Relaxed structures: In2AlNAs2

Films of In2AlNAs2 with (100) faces were cut to different thicknesses. Each has the bulk's composition, and bare surfaces. Indices refer to the conventional cell of the ordered crystal (I-4m2). The in-plane lattice was held at the bulk's, and all atoms relaxed.

In2AlNAs2 (I-4m2), relaxed in r2SCAN+D3(BJ):
{"group": "I-4m2", "cell": {"a": 3.945, "c": 16.567}, "sites": [["Al", "2c", 0, 0.5, 0.25], ["As", "4e", 0, 0, 0.1653], ["In", "4f", 0, 0.5, 0.5649], ["N", "2b", 0, 0, 0.5]]}

The (100) surface of In2AlNAs2 (I-4m2), 4.0 Å film, relaxed in r2SCAN:
12
Lattice="3.9607 0 0 0 16.6472 0 0 0 14.9751" pbc="T T F"
As 1.98 11.595 5.256
In 0 10.079 5.806
As 1.98 4.613 6.206
In 1.98 7.19 6.207
N 0 8.05 6.16
Al 1.98 12.577 7.44
Al 0 4.254 7.536
As 0 12.936 8.769
In 0 15.513 8.769
N 1.98 16.373 8.815
In 1.98 1.755 9.169
As 0 3.271 9.719

The (100) surface of In2AlNAs2 (I-4m2), 4.0 Å film, relaxed in PBEsol:
12
Lattice="3.9502 0 0 0 16.6189 0 0 0 14.9751" pbc="T T F"
As 1.975 11.591 5.424
As 1.975 4.604 5.988
In 0 10.071 5.983
In 1.975 7.17 6.247
N 0 8.036 6.28
Al 0 4.231 7.345
Al 1.975 12.54 7.63
In 0 15.479 8.728
N 1.975 16.345 8.695
In 1.975 1.761 8.992
As 0 12.913 8.987
As 0 3.281 9.551

The (100) surface of In2AlNAs2 (I-4m2), 4.0 Å film, relaxed in r2SCAN+D3(BJ):
12
Lattice="3.9451 0 0 0 16.5666 0 0 0 14.9751" pbc="T T F"
As 1.973 11.551 5.237
In 0 10.037 5.813
As 1.973 4.576 6.207
In 1.973 7.152 6.243
N 0 8.016 6.204
Al 1.973 12.511 7.429
Al 0 4.227 7.546
In 0 15.435 8.732
As 0 12.859 8.768
N 1.973 16.299 8.771
In 1.973 1.754 9.162
As 0 3.268 9.738

The (100) surface of In2AlNAs2 (I-4m2), 5.9 Å film, relaxed in r2SCAN:
18
Lattice="3.9607 0 0 0 16.6472 0 0 0 16.9502" pbc="T T F"
As 1.98 5.734 6.079
As 1.98 10.988 6.208
N 1.98 16.543 6.67
Al 0 4.555 6.764
In 0 15.647 6.757
In 0 9.532 6.873
In 1.98 1.106 8.475
As 0 2.812 8.475
In 1.98 6.973 8.475
N 0 8.075 8.475
Al 1.98 12.096 8.475
As 0 13.571 8.475
In 0 9.532 10.077
Al 0 4.555 10.186
In 0 15.647 10.193
N 1.98 16.543 10.28
As 1.98 10.988 10.742
As 1.98 5.734 10.872

The (100) surface of In2AlNAs2 (I-4m2), 5.9 Å film, relaxed in PBEsol:
18
Lattice="3.9502 0 0 0 16.6189 0 0 0 16.9502" pbc="T T F"
As 1.975 5.763 6.068
As 1.975 10.965 6.193
N 1.975 16.521 6.663
Al 0 4.572 6.784
In 0 15.622 6.775
In 0 9.501 6.881
In 1.975 1.097 8.475
As 0 2.806 8.475
In 1.975 6.942 8.475
N 0 8.051 8.475
Al 1.975 12.032 8.475
As 0 13.529 8.475
In 0 9.501 10.07
Al 0 4.572 10.166
In 0 15.622 10.175
N 1.975 16.521 10.287
As 1.975 10.965 10.757
As 1.975 5.763 10.882

The (100) surface of In2AlNAs2 (I-4m2), 5.9 Å film, relaxed in r2SCAN+D3(BJ):
18
Lattice="3.9451 0 0 0 16.5666 0 0 0 16.9502" pbc="T T F"
As 1.973 5.716 6.072
As 1.973 10.938 6.207
N 1.973 16.467 6.666
Al 0 4.536 6.76
In 0 15.567 6.753
In 0 9.478 6.871
In 1.973 1.101 8.475
As 0 2.806 8.475
In 1.973 6.931 8.475
N 0 8.03 8.475
Al 1.973 12.031 8.475
As 0 13.505 8.475
In 0 9.478 10.079
Al 0 4.536 10.19
In 0 15.567 10.198
N 1.973 16.467 10.284
As 1.973 10.938 10.743
As 1.973 5.716 10.878

The (100) surface of In2AlNAs2 (I-4m2), 7.9 Å film, relaxed in r2SCAN:
24
Lattice="3.9607 0 0 0 16.6472 0 0 0 18.9253" pbc="T T F"
As 1.98 10.656 6.14
As 1.98 5.866 6.361
N 1.98 0.059 6.499
In 0 15.854 6.523
Al 0 4.679 7.053
In 0 9.427 7.197
Al 1.98 12.23 8.018
As 0 13.678 8.005
In 1.98 1.177 8.324
As 0 2.842 8.623
In 1.98 6.984 8.786
N 0 8.107 8.874
In 0 15.308 10.139
N 1.98 16.431 10.051
As 1.98 11.166 10.303
In 0 9.501 10.602
Al 0 3.906 10.907
As 1.98 5.354 10.92
In 1.98 1.104 11.729
Al 1.98 13.002 11.873
In 1.98 7.53 12.403
N 0 8.382 12.426
As 0 14.19 12.565
As 0 2.333 12.785

The (100) surface of In2AlNAs2 (I-4m2), 7.9 Å film, relaxed in PBEsol:
24
Lattice="3.9502 0 0 0 16.6189 0 0 0 18.9253" pbc="T T F"
As 1.975 10.559 6.136
N 1.975 0.074 6.446
As 1.975 5.959 6.432
In 0 15.857 6.464
Al 0 4.746 7.123
In 0 9.336 7.263
As 0 13.631 7.906
Al 1.975 12.168 7.997
In 1.975 1.193 8.259
As 0 2.853 8.634
In 1.975 6.949 8.906
N 0 8.078 8.968
In 0 15.259 10.019
N 1.975 16.388 9.958
As 1.975 11.162 10.292
In 0 9.502 10.667
Al 0 3.858 10.929
As 1.975 5.321 11.019
In 1.975 1.026 11.662
Al 1.975 13.056 11.803
In 1.975 7.548 12.461
N 0 8.384 12.479
As 0 14.269 12.493
As 0 2.25 12.789

The (100) surface of In2AlNAs2 (I-4m2), 7.9 Å film, relaxed in r2SCAN+D3(BJ):
24
Lattice="3.9451 0 0 0 16.5666 0 0 0 18.9253" pbc="T T F"
As 1.973 10.588 6.135
As 1.973 5.854 6.371
N 1.973 0.073 6.489
In 0 15.784 6.512
Al 0 4.665 7.064
In 0 9.362 7.201
Al 1.973 12.164 8.004
As 0 13.609 7.988
In 1.973 1.177 8.32
As 0 2.837 8.636
In 1.973 6.942 8.806
N 0 8.061 8.889
N 1.973 16.344 10.036
In 0 15.225 10.12
As 1.973 11.121 10.289
In 0 9.46 10.605
Al 0 3.88 10.921
As 1.973 5.326 10.937
In 1.973 1.079 11.725
Al 1.973 12.948 11.862
In 1.973 7.501 12.413
N 0 8.357 12.437
As 0 14.137 12.554
As 0 2.305 12.791
